Relaxed structures: Co2Pt3Ni2

In Co2Pt3Ni2, every Co atom was replaced by Fe or Pd. Each began in the structure of Co2Pt3Ni2, and the atoms and the lattice relaxed within its symmetry.

Co2Pt3Ni2 (I4mm), spin-polarized, relaxed in PBEsol:
{"group": "I4mm", "cell": {"a": 2.656, "c": 24.944}, "sites": [["Co", "2a", 0, 0, 0.1535], ["Co", "2a", 0, 0, 0.4241], ["Ni", "2a", 0, 0, 0.2784], ["Ni", "2a", 0, 0, 0.715], ["Pt", "2a", 0, 0, 0.5814], ["Pt", "2a", 0, 0, 0.8515], ["Pt", "2a", 0, 0, 0.9962]]}

Pd2Pt3Ni2 (I4mm), held on the lattice of Co2Pt3Ni2, spin-polarized, relaxed in PBEsol:
{"group": "I4mm", "cell": {"a": 2.656, "c": 24.944}, "sites": [["Ni", "2a", 0, 0, 0.2772], ["Ni", "2a", 0, 0, 0.7221], ["Pd", "2a", 0, 0, 0.1561], ["Pd", "2a", 0, 0, 0.4222], ["Pt", "2a", 0, 0, 0.5783], ["Pt", "2a", 0, 0, 0.8445], ["Pt", "2a", 0, 0, 0.9996]]}
